Relaxed structures from a DFT study of K on Bi's site in SrBi2Ta2O9 (Cmc21)

They can include metastable forms and reference structures, such as a clean host or a free molecule. Learned potentials proposed many of the starting structures, and made any amorphous part.

A periodic cell (Bi15KO72Sr8Ta16, charge +2, net moment 2 μB), relaxed in DD-RSH-CAM:
112
Lattice="0 0 -11.1166 0 11.1055 -5.5583 12.5713 -2.7764 0" pbc="T T T"
O 10.494 8.39 -15.451
O 1.68 8.381 -15.437
O 6.263 8.539 -15.274
O 3.889 7.346 -14.194
O 0.023 6.753 -14.149
Ta 10.485 4.211 -13.994
O 8.664 4.55 -14.028
Ta 2.014 6.968 -14.003
Sr -0.001 9.783 -14.018
Bi 7.502 6.822 -13.614
Bi 5.011 3.945 -13.404
Bi 4.98 9.536 -13.299
O 10.596 2.785 -12.686
O 10.937 5.543 -12.655
O 1.99 5.551 -12.709
O 1.688 8.318 -12.65
O 10.548 8.297 -12.679
O 1.725 2.751 -12.64
O 6.246 2.659 -12.387
O 6.401 5.435 -12.416
O 6.16 8.075 -12.407
O 8.676 1.169 -11.395
O 3.905 3.978 -11.442
O 8.692 6.481 -11.355
O 3.911 9.402 -11.418
K 4.157 1.23 -11.337
O 0.01 4.359 -11.269
O -0.001 9.93 -11.266
Sr 0.004 1.409 -11.187
Ta 10.502 1.4 -11.218
Ta 2.085 4.186 -11.219
Sr 0 6.919 -11.218
Ta 10.571 6.951 -11.232
Ta 2.051 9.718 -11.23
Bi 7.762 4.591 -10.979
Bi 5.046 6.999 -10.678
O 10.828 0.042 -9.86
O 2.107 0.056 -9.914
O 6.368 1.182 -9.888
O 1.793 2.807 -9.868
O 10.533 2.824 -9.902
O 2.049 5.62 -9.914
O 10.887 5.577 -9.872
O 1.705 8.367 -9.875
O 10.522 8.355 -9.92
O 6.161 2.341 -9.822
O 6.396 5.593 -9.713
O 6.206 8.392 -9.589
O 8.677 4.564 -8.566
O 12.568 -1.556 -8.528
O 12.56 3.973 -8.499
Sr 0.006 4.18 -8.473
O 3.914 7.331 -8.539
Ta 10.488 -1.344 -8.434
Ta 2.094 1.423 -8.419
Ta 10.526 4.182 -8.443
Ta 2.065 6.973 -8.443
Sr -0.001 9.746 -8.434
O 8.676 -0.971 -8.338
O 3.89 1.763 -8.274
Bi 7.601 6.469 -7.968
Bi 4.971 9.417 -7.937
Bi 4.927 3.797 -7.705
Bi 7.834 1.02 -7.593
O 1.978 -0.041 -7.131
O 10.916 0.018 -7.07
O 10.489 2.75 -7.125
O 1.636 2.793 -7.074
O 2.041 5.537 -7.149
O 10.845 5.558 -7.076
O 1.663 8.328 -7.101
O 10.61 8.339 -7.124
O 6.355 -0.2 -6.773
O 6.341 5.303 -6.78
O 6.283 8.148 -6.838
O 6.324 2.582 -6.736
O 3.905 3.85 -5.87
O 8.641 6.836 -5.839
O 3.876 9.327 -5.843
O 8.702 1.003 -5.718
Sr 0.008 1.377 -5.692
Ta 2.038 4.181 -5.671
Sr 12.558 4.201 -5.662
O 0.003 4.446 -5.713
Ta 10.508 6.962 -5.658
Ta 2.045 9.71 -5.662
O 0 9.965 -5.716
Ta 10.593 1.406 -5.626
Bi 7.579 9.303 -5.642
Bi 7.454 4.281 -5.107
Bi 5.076 1.452 -5.049
Bi 4.894 7.137 -5.023
Bi 7.571 -1.311 -4.922
O 2.072 0.036 -4.367
O 2.097 5.609 -4.378
O 10.9 0.042 -4.295
O 1.701 2.835 -4.319
O 10.513 2.83 -4.341
O 10.833 5.603 -4.318
O 6.214 2.928 -4.061
O 6.294 0.056 -3.971
O 6.319 5.766 -4.021
O 8.671 -1.177 -2.988
O 0.017 1.186 -3.003
O 3.908 1.732 -3.011
Ta 10.544 -1.368 -2.874
Ta 2.052 1.419 -2.911
Sr 0.007 4.211 -2.834
Bi 7.505 1.225 -2.135
O 2.061 0.001 -1.577
O 10.87 -0.007 -1.533
O 6.397 -0.327 -1.155

A periodic cell (Bi15KO72Sr8Ta16, charge +1, net moment 1 μB), relaxed in DD-RSH-CAM:
112
Lattice="0 0 -11.1166 0 11.1055 -5.5583 12.5713 -2.7764 0" pbc="T T T"
O 10.472 8.382 -15.477
O 1.678 8.351 -15.423
O 6.219 8.366 -15.088
O 8.663 4.559 -14.175
O 12.525 3.956 -14.112
O 3.884 7.185 -14.103
Ta 10.493 4.182 -14.007
Ta 2.047 6.968 -13.994
Sr 0.004 9.746 -13.998
Bi 7.504 6.852 -13.594
Bi 4.956 4.219 -13.488
Bi 5.106 9.59 -13.534
O 10.47 2.727 -12.707
O 1.673 2.758 -12.65
O 1.923 5.545 -12.701
O 10.53 8.293 -12.707
O 10.852 5.519 -12.639
O 1.677 8.325 -12.645
O 6.122 2.622 -12.37
O 6.388 5.435 -12.43
O 6.279 8.204 -12.364
O 3.881 4.021 -11.519
O 8.705 0.854 -11.352
O 12.541 1.606 -11.269
O 8.659 6.635 -11.329
O 12.535 7.167 -11.268
O 3.906 9.362 -11.277
Sr 0.027 1.388 -11.194
Ta 10.519 1.385 -11.21
Ta 2.074 4.169 -11.239
Sr 12.564 4.157 -11.222
Ta 10.578 6.973 -11.223
Ta 2.113 9.71 -11.219
O 6.326 2.815 -11.123
K 4.42 1.062 -10.954
Bi 7.83 4.77 -10.744
Bi 5.025 7.154 -10.66
Bi 7.542 -1.189 -10.624
O 2.098 0.026 -9.887
O 10.895 0.033 -9.856
O 1.769 2.796 -9.882
O 10.462 2.816 -9.924
O 2.021 5.594 -9.916
O 10.842 5.582 -9.885
O 1.654 8.358 -9.875
O 10.486 8.391 -9.922
O 6.393 5.758 -9.632
O 6.215 8.509 -9.569
O 6.319 -0.075 -9.373
O 8.67 4.602 -8.582
O 3.889 7.311 -8.606
O 12.561 -1.61 -8.549
O 8.7 -0.957 -8.456
O 12.538 3.961 -8.541
Sr 0.012 4.196 -8.467
Ta 2.054 6.969 -8.463
Ta 10.553 -1.357 -8.437
Ta 2.103 1.418 -8.409
Ta 10.508 4.185 -8.426
Sr 0.004 9.726 -8.437
O 3.883 1.781 -8.325
Bi 7.591 1.034 -7.873
Bi 5.015 9.462 -7.861
Bi 7.514 6.681 -7.78
Bi 4.937 3.852 -7.719
O 10.498 2.739 -7.15
O 2.023 5.542 -7.152
O 1.998 -0.03 -7.102
O 10.947 -0.016 -7.08
O 1.615 2.774 -7.087
O 10.882 5.532 -7.081
O 1.675 8.319 -7.097
O 10.517 8.291 -7.149
O 6.248 2.558 -6.768
O 6.164 8.096 -6.757
O 6.357 -0.218 -6.712
O 6.274 5.361 -6.716
O 3.878 3.864 -5.901
O 8.688 0.955 -5.846
O 8.661 6.572 -5.774
O 3.885 9.358 -5.782
Sr 0.025 1.373 -5.662
Ta 10.5 1.368 -5.668
Ta 1.99 4.181 -5.671
Sr 12.55 4.175 -5.653
O 0.003 4.431 -5.736
Ta 2.046 9.704 -5.655
O -0.001 9.959 -5.726
Ta 10.492 6.941 -5.649
Bi 7.531 -1.294 -5.161
Bi 4.977 7.078 -5.12
Bi 5.093 1.52 -5.003
Bi 7.539 4.289 -5.044
O 10.468 2.808 -4.375
O 2.039 5.582 -4.358
O 2.045 0.03 -4.332
O 10.909 0.042 -4.312
O 1.706 2.812 -4.319
O 10.879 5.599 -4.311
O 6.414 0.13 -4.011
O 6.198 2.978 -3.961
O 6.319 5.71 -4.005
O 12.567 -1.617 -2.976
O 8.703 -0.945 -2.963
O 3.914 1.74 -2.982
Ta 10.58 -1.378 -2.87
Ta 2.095 1.41 -2.887
Sr 12.568 1.43 -2.871
Bi 7.736 0.895 -2.348
O 2.068 0.003 -1.545
O 10.926 -0.026 -1.535
O 6.42 -0.3 -1.249

A periodic cell (Bi15KO72Sr8Ta16), relaxed in DD-RSH-CAM:
112
Lattice="0 0 -11.1166 0 11.1055 -5.5583 12.5713 -2.7764 0" pbc="T T T"
O 10.477 8.384 -15.481
O 1.674 8.362 -15.43
O 6.214 8.387 -15.113
O 8.674 4.571 -14.166
O 12.529 3.955 -14.13
O 3.883 7.226 -14.114
Ta 10.508 4.188 -14.009
Ta 2.057 6.972 -14.006
Sr 0.001 9.753 -13.996
Bi 7.543 6.852 -13.527
Bi 5.099 9.586 -13.51
Bi 5.038 4.077 -13.365
O 10.479 2.733 -12.714
O 1.677 2.763 -12.655
O 1.926 5.55 -12.713
O 1.668 8.322 -12.654
O 10.595 8.312 -12.714
O 10.871 5.526 -12.644
O 6.402 5.457 -12.376
O 6.266 8.197 -12.368
O 6.303 2.701 -12.278
O 3.866 4.022 -11.492
O 8.702 0.891 -11.367
O 8.671 6.73 -11.434
O 12.539 1.615 -11.284
O 12.546 7.157 -11.261
O 3.894 9.365 -11.314
Sr 0.023 1.39 -11.21
Ta 10.519 1.39 -11.219
Ta 2.057 4.183 -11.24
Sr 12.557 4.173 -11.215
Ta 10.53 6.97 -11.231
Ta 2.094 9.715 -11.229
K 4.505 1.19 -10.957
O 6.337 2.938 -10.875
Bi 7.76 4.595 -10.79
Bi 5.075 7.119 -10.665
Bi 7.514 -1.217 -10.609
O 2.11 0.041 -9.904
O 10.89 0.041 -9.864
O 1.758 2.809 -9.883
O 10.478 2.816 -9.928
O 2.01 5.607 -9.924
O 10.797 5.593 -9.881
O 1.665 8.366 -9.876
O 10.493 8.399 -9.923
O 6.418 5.719 -9.624
O 6.246 8.473 -9.559
O 6.322 -0.066 -9.358
O 0.004 1.179 -8.584
O 12.537 3.977 -8.551
O 3.89 7.294 -8.6
O 8.708 -0.989 -8.455
Sr 0.007 4.215 -8.467
O 8.644 4.511 -8.529
Ta 2.054 6.977 -8.466
Ta 10.559 -1.354 -8.445
Ta 2.095 1.426 -8.421
Ta 10.481 4.183 -8.43
Sr 12.561 6.955 -8.448
O 3.877 1.801 -8.321
Bi 7.577 1.029 -7.884
Bi 5.027 9.445 -7.856
Bi 7.516 6.643 -7.819
Bi 4.933 3.845 -7.736
O 2.012 5.54 -7.162
O 10.513 8.303 -7.152
O 1.989 -0.025 -7.122
O 10.951 -0.009 -7.088
O 10.521 2.735 -7.149
O 1.602 2.776 -7.09
O 10.871 5.538 -7.091
O 1.676 8.322 -7.103
O 6.245 2.546 -6.807
O 6.185 8.08 -6.767
O 6.356 -0.204 -6.692
O 6.273 5.351 -6.728
O 3.871 3.861 -5.924
O 8.69 0.957 -5.833
O 8.669 6.566 -5.768
O 3.883 9.357 -5.806
Sr 0.016 1.362 -5.66
Ta 10.498 1.374 -5.671
Ta 1.994 4.181 -5.678
Sr 12.555 4.181 -5.671
O 0.005 4.436 -5.723
Ta 10.487 6.948 -5.658
Ta 2.054 9.713 -5.66
O 0 9.966 -5.739
Bi 7.551 -1.269 -5.103
Bi 5.012 7.042 -5.1
Bi 5.108 1.505 -5.014
Bi 7.55 4.302 -5.028
O 10.465 2.816 -4.379
O 2.056 5.593 -4.372
O 2.055 0.041 -4.348
O 10.919 0.044 -4.316
O 1.716 2.816 -4.322
O 10.887 5.602 -4.318
O 6.376 0.106 -3.984
O 6.255 2.913 -3.962
O 6.331 5.694 -3.999
O 8.703 -0.925 -2.972
O 0 1.166 -2.979
O 3.913 1.729 -2.977
Ta 10.553 -1.363 -2.877
Ta 2.085 1.409 -2.892
Sr 0.004 4.207 -2.882
Bi 7.67 0.995 -2.27
O 2.063 -0.002 -1.559
O 10.929 -0.021 -1.538
O 6.394 -0.292 -1.221

A periodic cell (Bi15KO72Sr8Ta16, charge -1, net moment 1 μB), relaxed in DD-RSH-CAM:
112
Lattice="0 0 -11.1166 0 11.1055 -5.5583 12.5713 -2.7764 0" pbc="T T T"
O 1.68 8.372 -15.453
O 10.456 8.381 -15.505
O 6.219 8.432 -15.149
O 12.534 3.94 -14.154
O 8.663 4.556 -14.135
O 3.882 7.257 -14.142
Ta 10.495 4.19 -14.035
Ta 2.058 6.959 -14.043
Sr 0.001 9.757 -14.023
Bi 5.041 9.508 -13.458
Bi 5.076 3.979 -13.381
Bi 7.578 6.724 -13.392
O 1.672 2.775 -12.665
O 10.5 2.75 -12.733
O 1.97 5.544 -12.726
O 10.891 5.538 -12.685
O 1.66 8.314 -12.686
O 10.542 8.316 -12.73
O 6.252 8.162 -12.354
O 6.341 2.722 -12.319
O 6.334 5.432 -12.322
O 3.89 3.958 -11.423
O 8.685 6.631 -11.408
O 3.874 9.362 -11.386
O 8.657 1.044 -11.333
O 12.542 1.625 -11.306
Ta 2.075 4.183 -11.258
Sr 0.005 6.942 -11.259
Ta 10.518 6.948 -11.255
O 12.563 7.176 -11.326
Ta 2.066 9.716 -11.257
Sr 0.003 1.404 -11.246
Ta 10.507 1.401 -11.243
K 4.607 1.295 -10.896
Bi 5.072 7.055 -10.687
Bi 7.534 -1.226 -10.596
Bi 7.523 4.196 -10.594
O 10.889 0.044 -9.909
O 2.123 0.058 -9.931
O 1.735 2.815 -9.895
O 10.479 2.839 -9.948
O 2.036 5.606 -9.941
O 10.905 5.598 -9.911
O 1.674 8.372 -9.897
O 10.531 8.369 -9.944
O 6.294 5.615 -9.593
O 6.25 8.435 -9.598
O 6.327 -0.026 -9.376
O 6.551 2.856 -9.251
O 12.557 -1.604 -8.608
O 8.715 4.611 -8.569
O 0.003 6.742 -8.592
O 3.891 7.306 -8.597
Ta 10.533 -1.351 -8.467
O 8.702 -0.945 -8.545
Sr 0.01 4.212 -8.493
Ta 10.541 4.22 -8.475
Ta 2.063 6.981 -8.476
Sr 0.008 9.778 -8.48
Ta 2.088 1.432 -8.446
O 3.869 1.792 -8.342
Bi 5.067 3.81 -7.951
Bi 7.377 1.128 -7.909
Bi 7.557 6.635 -7.864
Bi 5.05 9.456 -7.838
O 1.993 -0.018 -7.153
O 10.579 2.785 -7.183
O 1.999 5.539 -7.163
O 10.551 8.311 -7.167
O 10.941 -0.007 -7.124
O 1.592 2.784 -7.104
O 10.941 5.56 -7.123
O 1.663 8.327 -7.119
O 6.356 5.292 -6.785
O 6.215 8.076 -6.777
O 6.24 -0.19 -6.708
O 6.216 2.518 -6.708
O 8.656 1.107 -6.065
O 8.694 6.568 -5.876
O 3.879 9.386 -5.852
O 3.872 3.813 -5.822
Sr 12.561 -1.398 -5.676
Ta 10.529 1.41 -5.726
O 12.515 1.645 -5.713
Ta 2.081 4.162 -5.708
Sr 0.001 6.942 -5.687
Ta 10.508 6.953 -5.689
Ta 2.055 9.73 -5.684
O 0.002 9.981 -5.721
Bi 7.501 -1.256 -5.053
Bi 5.037 1.504 -5.051
Bi 7.525 4.276 -5.084
Bi 5.062 7.038 -5.101
O 2.052 0.045 -4.373
O 10.784 0.045 -4.363
O 10.422 2.821 -4.403
O 2.038 5.599 -4.394
O 1.681 2.818 -4.336
O 10.875 5.594 -4.345
O 6.33 0.129 -3.985
O 6.242 2.896 -4.013
O 6.349 5.675 -4.028
O 12.556 -1.561 -3.015
O 8.649 -1.118 -3.036
O 3.891 1.735 -2.96
Ta 10.48 -1.364 -2.912
Ta 2.059 1.427 -2.916
Sr 12.556 1.413 -2.922
Bi 7.504 1.215 -2.178
O 2.011 0 -1.589
O 10.855 -0.004 -1.569
O 6.364 -0.251 -1.191

A periodic cell (Bi15KO72Sr8Ta16, charge -2), relaxed in DD-RSH-CAM:
112
Lattice="0 0 -11.1166 0 11.1055 -5.5583 12.5713 -2.7764 0" pbc="T T T"
O 10.528 8.359 -15.503
O 1.672 8.365 -15.438
O 6.22 8.448 -15.165
O 3.886 7.246 -14.173
O 12.553 3.946 -14.118
O 8.682 4.55 -14.145
Ta 10.504 4.183 -14.026
Ta 2.065 6.958 -14.03
Sr 0.005 9.746 -14.006
Bi 5.118 9.608 -13.514
Bi 5.053 3.996 -13.42
Bi 7.564 6.754 -13.411
O 10.503 2.74 -12.714
O 1.98 5.533 -12.72
O 10.899 5.522 -12.662
O 1.686 8.302 -12.662
O 10.578 8.291 -12.72
O 1.676 2.757 -12.647
O 6.326 2.736 -12.379
O 6.266 8.202 -12.391
O 6.329 5.442 -12.342
O 3.892 3.952 -11.435
O 8.693 6.641 -11.419
O 8.661 1.034 -11.318
O 12.548 1.61 -11.295
O 3.89 9.365 -11.334
O 0.003 9.932 -11.308
Sr 0.008 1.388 -11.226
Ta 10.503 1.386 -11.233
Ta 2.079 4.172 -11.246
Sr 0.007 6.927 -11.238
Ta 10.521 6.93 -11.238
Ta 2.082 9.706 -11.24
K 4.626 1.322 -10.91
Bi 5.069 7.17 -10.699
Bi 7.533 -1.206 -10.626
Bi 7.46 4.232 -10.638
O 2.125 0.044 -9.922
O 10.88 0.035 -9.881
O 1.746 2.806 -9.881
O 10.494 2.82 -9.929
O 2.03 5.598 -9.935
O 10.895 5.579 -9.885
O 1.668 8.357 -9.882
O 10.548 8.363 -9.937
O 6.314 5.706 -9.607
O 6.248 8.51 -9.589
O 6.33 -0.023 -9.411
O 6.402 2.93 -9.357
O 8.7 -1.103 -8.593
O 0.006 1.173 -8.586
O 8.701 4.584 -8.558
O 3.888 7.309 -8.614
Ta 10.527 -1.378 -8.46
O 12.567 3.932 -8.543
Sr 0.001 4.185 -8.456
Ta 10.512 4.185 -8.455
Ta 2.07 6.96 -8.463
Sr 0.01 9.746 -8.46
Ta 2.093 1.417 -8.436
O 3.875 1.798 -8.333
Bi 7.42 1.249 -8.024
Bi 5.024 3.85 -7.978
Bi 7.537 6.671 -7.901
Bi 5.075 9.494 -7.896
O 10.5 2.74 -7.153
O 2.055 5.519 -7.159
O 10.527 8.29 -7.165
O 2.01 -0.038 -7.145
O 10.894 -0.028 -7.1
O 1.607 2.759 -7.091
O 10.93 5.527 -7.102
O 1.679 8.304 -7.105
O 6.294 -0.112 -6.752
O 6.206 2.581 -6.754
O 6.352 5.326 -6.811
O 6.212 8.099 -6.809
O 3.862 3.76 -5.781
O 8.695 6.569 -5.837
O 3.891 9.339 -5.81
O 0.02 9.969 -5.757
O 8.687 0.986 -5.715
Sr -0.001 1.361 -5.67
Ta 10.491 1.375 -5.678
O 12.558 1.635 -5.749
Ta 2.058 4.149 -5.687
Sr 0.003 6.92 -5.672
Ta 10.51 6.936 -5.689
Ta 2.073 9.714 -5.676
Bi 7.564 -1.104 -5.11
Bi 5.034 1.581 -5.126
Bi 7.516 4.327 -5.119
Bi 5.035 7.082 -5.115
O 2.058 0.039 -4.362
O 10.503 2.814 -4.372
O 2.033 5.589 -4.381
O 10.925 0.024 -4.32
O 1.661 2.803 -4.314
O 10.897 5.587 -4.331
O 6.333 0.184 -3.994
O 6.229 2.938 -4.047
O 6.347 5.705 -4.043
O 8.697 -1.046 -3.068
O 0.009 1.159 -2.956
O 3.891 1.775 -2.974
Ta 10.512 -1.37 -2.906
Ta 2.072 1.413 -2.903
Sr 12.569 1.419 -2.9
Bi 7.504 1.239 -2.249
O 2.082 -0.021 -1.58
O 10.875 -0.024 -1.538
O 6.371 -0.223 -1.247

A periodic cell (Bi15KO72Sr8Ta16, charge -1, net moment 1 μB), relaxed in DD-RSH-CAM:
112
Lattice="0 0 -11.1166 0 11.1055 -5.5583 12.5713 -2.7764 0" pbc="T T T"
O 10.497 8.363 -15.496
O 1.665 8.359 -15.441
O 6.224 8.439 -15.145
O 3.878 7.266 -14.168
O 12.55 3.935 -14.127
O 8.677 4.552 -14.15
Ta 10.503 4.181 -14.028
Ta 2.059 6.959 -14.022
Sr 12.569 6.965 -14.012
Bi 7.533 6.808 -13.509
Bi 5.096 9.602 -13.511
Bi 5.044 3.966 -13.4
O 10.487 2.733 -12.718
O 1.681 2.754 -12.656
O 1.98 5.53 -12.721
O 10.903 5.512 -12.663
O 1.673 8.304 -12.663
O 10.549 8.284 -12.721
O 6.346 5.459 -12.392
O 6.252 8.192 -12.402
O 6.332 2.742 -12.342
O 3.89 3.938 -11.433
O 8.685 6.562 -11.413
O 8.665 0.995 -11.337
O 12.543 1.604 -11.305
O 12.556 7.153 -11.299
O 3.888 9.367 -11.339
Sr 0.007 1.384 -11.228
Ta 10.509 1.382 -11.233
Ta 2.077 4.168 -11.246
Sr 0.001 6.923 -11.232
Ta 10.526 6.929 -11.241
Ta 2.081 9.705 -11.244
K 4.568 1.268 -10.934
Bi 7.602 4.474 -10.814
Bi 5.058 7.17 -10.701
Bi 7.522 -1.185 -10.638
O 2.114 0.043 -9.919
O 10.875 0.029 -9.88
O 1.73 2.801 -9.887
O 10.5 2.812 -9.932
O 2.02 5.594 -9.936
O 10.872 5.573 -9.888
O 1.665 8.358 -9.886
O 10.52 8.36 -9.941
O 6.378 5.752 -9.666
O 6.233 8.513 -9.579
O 6.334 -0.01 -9.392
O 6.555 2.94 -9.43
O 12.566 -1.613 -8.58
O 8.676 4.563 -8.568
O 3.887 7.306 -8.614
Ta 10.528 -1.375 -8.456
O 8.695 -1.043 -8.534
Sr 12.568 1.419 -8.47
O 12.558 3.946 -8.541
Ta 10.492 4.179 -8.452
Ta 2.063 6.963 -8.47
Sr 12.569 6.958 -8.458
Ta 2.081 1.418 -8.436
O 3.867 1.811 -8.345
Bi 7.513 1.119 -7.934
Bi 7.517 6.668 -7.881
Bi 5.058 9.494 -7.886
Bi 4.927 3.854 -7.83
O 10.498 2.731 -7.157
O 2.043 5.521 -7.169
O 10.529 8.287 -7.164
O 1.999 -0.036 -7.141
O 10.915 -0.029 -7.097
O 1.596 2.759 -7.097
O 10.902 5.525 -7.102
O 1.681 8.309 -7.106
O 6.217 2.566 -6.788
O 6.313 5.337 -6.792
O 6.201 8.109 -6.799
O 6.307 -0.146 -6.719
O 3.866 3.801 -5.894
O 8.688 0.969 -5.753
O 8.681 6.567 -5.818
O 3.89 9.344 -5.796
O 0.011 9.962 -5.751
Sr 0.002 1.355 -5.668
Ta 10.492 1.37 -5.678
Ta 2.022 4.161 -5.691
Sr 12.561 4.159 -5.68
O 0.001 4.419 -5.747
Ta 10.497 6.937 -5.684
Ta 2.064 9.708 -5.671
Bi 7.574 -1.156 -5.059
Bi 5.074 1.526 -5.098
Bi 7.526 4.33 -5.106
Bi 5.016 7.098 -5.112
O 2.06 0.034 -4.363
O 10.493 2.809 -4.379
O 2.054 5.585 -4.385
O 10.923 0.024 -4.324
O 1.694 2.806 -4.325
O 10.891 5.586 -4.332
O 6.344 0.169 -3.982
O 6.23 2.938 -4.05
O 6.354 5.726 -4.04
O 8.697 -1.046 -3.052
O 0.011 1.156 -2.975
O 3.904 1.754 -2.97
Ta 10.517 -1.374 -2.9
Ta 2.077 1.403 -2.902
Sr -0.001 4.189 -2.892
Bi 7.52 1.246 -2.204
O 2.079 -0.018 -1.574
O 10.886 -0.03 -1.543
O 6.364 -0.223 -1.225

A periodic cell (Bi15KO72Sr8Ta16, charge +2), relaxed in DD-RSH-CAM:
112
Lattice="0 0 -11.1166 0 11.1055 -5.5583 12.5713 -2.7764 0" pbc="T T T"
O 10.495 8.348 -15.459
O 1.672 8.335 -15.418
O 6.238 8.391 -15.12
O 8.702 4.552 -14.168
O 3.905 7.24 -14.159
O 0.015 6.693 -14.06
Ta 10.514 4.169 -14.002
Ta 2.071 6.955 -13.99
Sr 0.017 9.73 -13.993
Bi 5.028 4.301 -13.753
Bi 7.554 6.868 -13.602
Bi 5.141 9.607 -13.535
O 10.523 2.722 -12.674
O 2.096 5.512 -12.684
O 10.505 8.295 -12.679
O 1.813 2.756 -12.63
O 10.888 5.515 -12.644
O 1.709 8.305 -12.63
O 6.392 5.479 -12.517
O 6.333 8.239 -12.375
O 5.685 2.897 -12.175
O 4.081 4.253 -11.407
O 8.671 6.476 -11.354
O 8.673 0.939 -11.278
O 0.082 4.362 -11.275
O 12.518 7.151 -11.278
Sr 0.044 1.355 -11.202
Ta 10.466 1.353 -11.216
Ta 1.973 4.176 -11.217
Sr 12.556 4.166 -11.217
Ta 10.572 6.938 -11.218
O 3.919 9.395 -11.246
Ta 2.113 9.69 -11.209
O 5.119 3.44 -11.006
K 4.478 0.957 -10.948
Bi 7.66 4.688 -10.831
Bi 4.998 7.199 -10.677
Bi 7.557 -1.199 -10.61
O 2.112 0.007 -9.879
O 10.933 0.025 -9.873
O 1.869 2.786 -9.887
O 10.564 2.788 -9.917
O 2.046 5.585 -9.905
O 10.889 5.572 -9.868
O 1.654 8.344 -9.875
O 10.461 8.368 -9.89
O 6.372 5.799 -9.651
O 6.223 8.536 -9.581
O 6.349 -0.06 -9.364
O 8.679 4.551 -8.653
O 3.896 7.343 -8.63
O 8.726 -0.961 -8.49
O 0.007 1.165 -8.548
O 0.006 6.724 -8.504
Ta 10.572 -1.379 -8.439
Ta 2.135 1.391 -8.391
Sr 0.003 4.188 -8.435
Ta 10.497 4.172 -8.448
Ta 2.052 6.957 -8.448
Sr 0.015 9.718 -8.432
O 3.917 1.732 -8.274
Bi 7.641 1.051 -7.869
Bi 5.008 9.444 -7.901
Bi 7.514 6.674 -7.839
Bi 4.941 3.833 -7.697
O 1.995 -0.047 -7.093
O 10.954 -0.025 -7.082
O 10.507 2.737 -7.135
O 1.642 2.761 -7.087
O 2.082 5.527 -7.14
O 10.875 5.525 -7.092
O 1.695 8.309 -7.089
O 10.492 8.301 -7.122
O 6.3 2.568 -6.776
O 6.324 5.332 -6.753
O 6.172 8.084 -6.806
O 6.394 -0.202 -6.707
O 3.909 3.823 -5.863
O 8.706 0.951 -5.836
O 3.895 9.285 -5.755
Sr 0.036 1.357 -5.662
Ta 10.52 1.358 -5.669
Ta 2.013 4.164 -5.664
Sr 12.559 4.16 -5.666
O 0.03 4.416 -5.744
O 8.671 6.511 -5.748
Ta 10.497 6.916 -5.653
O 0.01 9.944 -5.739
Ta 2.049 9.684 -5.646
Bi 7.553 -1.281 -5.173
Bi 7.596 4.34 -5.115
Bi 4.949 7.152 -5.146
Bi 5.098 1.51 -5.041
O 1.979 0.008 -4.324
O 10.933 0.018 -4.315
O 1.708 2.795 -4.308
O 10.52 2.78 -4.349
O 2.068 5.561 -4.346
O 10.921 5.567 -4.311
O 6.441 0.154 -4.019
O 6.207 2.999 -3.954
O 6.342 5.696 -4.025
O 3.927 1.641 -3.091
O 12.562 -1.597 -2.906
Ta 10.578 -1.382 -2.865
O 8.723 -0.842 -2.927
Ta 2.122 1.383 -2.892
Sr 0.012 4.18 -2.897
Bi 7.651 0.921 -2.348
O 2.103 -0.016 -1.535
O 10.938 -0.005 -1.505
O 6.403 -0.298 -1.24
